Orthorhombic Sr4V2AgO9 from first principles

The starting structure is that of Sr4Fe2TlO9 (Fmm2), with Fe replaced by V, and Tl replaced by Ag.

VASP relaxed the atoms and the lattice in PBE+U, with PBE PAW potentials (O, V_pv, Sr_sv, Ag), a 520 eV cutoff, Gaussian smearing of 0.05 eV, U = 3.25 eV on V d and 6×6×6 k-points along the computed cell's own vectors. r2SCAN was run once at that geometry, with no U, from the same starting spins. The spins are collinear and spin–orbit coupling is left out, so no moment has an orbital part. An atom's moment is the part within a sphere round it, so the atoms' moments needn't add up to the cell's. In a test, such moments on V to Ni lay typically 0.2 to 0.4 μB from measured ordered moments. In a test, a search of spin orders like the one below ended with antiparallel spins for three in four known antiferromagnets, and with parallel ones for seven in eight ferromagnets.

Computing times, on virtual CPUs of a shared Intel Xeon server
Method | k-points | Work | Runs | Total CPU time
PBE+U (VASP) | 6×6×6 | 1 cell of 16 atoms, relaxed | 5 | 6.6 h
r2SCAN (VASP) | 6×6×6 | 1 cell of 16 atoms, fixed geometry | 1 | 2.3 h
A total includes any relaxation, mostly from another method's geometry, and further runs for band edges, spin states, other properties or references, whose cells and meshes can differ.

A machine-learned potential finds that the relaxed structure, once disturbed, distorts and gains about 15 meV per atom or more. In a metal, r2SCAN tends to overstate moments. The PBE+U formation energy is against the pure elements, each relaxed by the same method but with no U on V. It includes the fitted corrections of Wang et al. (2021) that the Materials Project uses: −0.687 eV for each O and −1.700 eV for each V. In a test on known compounds, such values lay typically 0.05 eV per atom from measured enthalpies, and over 0.18 in one case of ten. It doesn't show whether the crystal is stable against other compounds.

The crystal is orthorhombic, Fmm2 (No. 42), with a = 5.478 Å, b = 29.931 Å, c = 5.501 Å. These and the sites are of the conventional cell, and the computed one has 16 atoms.

Element | Site | Position | Spin moment in PBE+U (μB) | Spin moment in r2SCAN (μB)
O | 8c | 0, 0.0828, 0.0119 | −0.03 | −0.04
O | 16e | 0.2522, 0.1459, 0.2522 | −0.01 | 0.00
O | 8c | 0, 0.2107, 0.0073 | −0.02 | −0.02
O | 4a | 0, 0, 0.5369 | −0.04 | −0.05
V | 8c | 0, 0.3555, 0.4974 | 0.65 | 0.57
Sr | 8c | 0, 0.0787, 0.4964 | 0.00 | 0.00
Sr | 8c | 0, 0.2050, 0.5000 | 0.00 | 0.00
Ag | 4a | 0, 0, 0.9581 | −0.02 | −0.03

Net spin moment of the 16-atom cell: PBE+U gives 1.10 μB, r2SCAN gives 1.01 μB
Formation energy: PBE+U gives −2.656 eV/atom
Volume: PBE+U gives 14.09 Å³ per atom

In PBE+U the state given has parallel spins, and no gap or one of under 0.1 eV. Its spins started with sizes of 3 μB on V. The crystal was first relaxed from a start with parallel spins, and one other pattern of signs was then tried at that geometry. The first state is the one given. The other had antiparallel spins that cancel, and lay within 1 meV per atom of V of it, above or below. So small a difference leaves the true order open. The relaxation kept the symmetry of the atoms and their starting spins. Any distortions of under 0.02 Å were then averaged out.